Relaxed structures: TaNO

In TaNO, every N atom was replaced by P or As. Each began in the structure of TaNO, and the atoms and the lattice relaxed within its symmetry.

TaNO (P21/c), relaxed in PBEsol (Quantum ESPRESSO):
{"group": "P2_1/c", "cell": {"a": 4.945, "b": 5.015, "c": 5.166, "beta": 99.8}, "sites": [["N", "4e", 0.4416, 0.7441, 0.9803], ["O", "4e", 0.0624, 0.1737, 0.8467], ["Ta", "4e", 0.2938, 0.0461, 0.2157]]}

TaPO (P21/c), relaxed in r2SCAN (VASP):
{"group": "P2_1/c", "cell": {"a": 5.84, "b": 5.643, "c": 5.304, "beta": 98.31}, "sites": [["O", "4e", 0.0452, 0.1532, 0.8315], ["P", "4e", 0.425, 0.7318, 0.9939], ["Ta", "4e", 0.232, 0.0951, 0.2004]]}

TaAsO (P21/c), relaxed in r2SCAN (VASP):
{"group": "P2_1/c", "cell": {"a": 6.011, "b": 5.715, "c": 5.49, "beta": 99.3}, "sites": [["As", "4e", 0.4212, 0.7385, 0.9891], ["O", "4e", 0.0363, 0.1537, 0.838], ["Ta", "4e", 0.219, 0.106, 0.2017]]}

TaAsO (P21/c), relaxed in PBEsol (Quantum ESPRESSO):
{"group": "P2_1/c", "cell": {"a": 6.082, "b": 5.63, "c": 5.384, "beta": 99.79}, "sites": [["As", "4e", 0.4217, 0.7415, 0.9859], ["O", "4e", 0.0278, 0.1532, 0.8328], ["Ta", "4e", 0.2148, 0.109, 0.197]]}
